Relaxed structures: TiO2

In TiO2, every O atom was replaced by S or Se. Each began in the structure of TiO2, and the atoms and the lattice relaxed within its symmetry.

TiS2 (P42/nmc), unstable to distortion according to a learned potential, relaxed in r2SCAN (our DFT code):
{"group": "P4_2/nmc", "origin": 2, "cell": {"a": 4.211, "c": 6.192}, "sites": [["S", "4d", 0.25, 0.25, 0.4361], ["Ti", "2b", 0.25, 0.75, 0.75]]}

TiS2 (P42/nmc), unstable to distortion according to a learned potential, relaxed in PBEsol (our DFT code):
{"group": "P4_2/nmc", "origin": 2, "cell": {"a": 4.174, "c": 6.033}, "sites": [["S", "4d", 0.25, 0.25, 0.4461], ["Ti", "2b", 0.25, 0.75, 0.75]]}

TiS2 (P42/nmc), unstable to distortion according to a learned potential, relaxed in LDA (CP2K):
{"group": "P4_2/nmc", "origin": 2, "cell": {"a": 4.14, "c": 5.991}, "sites": [["S", "4d", 0.25, 0.25, 0.4457], ["Ti", "2b", 0.25, 0.75, 0.75]]}

TiSe2 (P42/nmc), unstable to distortion according to a learned potential, relaxed in r2SCAN (our DFT code):
{"group": "P4_2/nmc", "origin": 2, "cell": {"a": 4.452, "c": 6.485}, "sites": [["Se", "4d", 0.25, 0.25, 0.4418], ["Ti", "2b", 0.25, 0.75, 0.75]]}

TiSe2 (P42/nmc), unstable to distortion according to a learned potential, relaxed in LDA (CP2K):
{"group": "P4_2/nmc", "origin": 2, "cell": {"a": 4.368, "c": 6.337}, "sites": [["Se", "4d", 0.25, 0.25, 0.4506], ["Ti", "2b", 0.25, 0.75, 0.75]]}
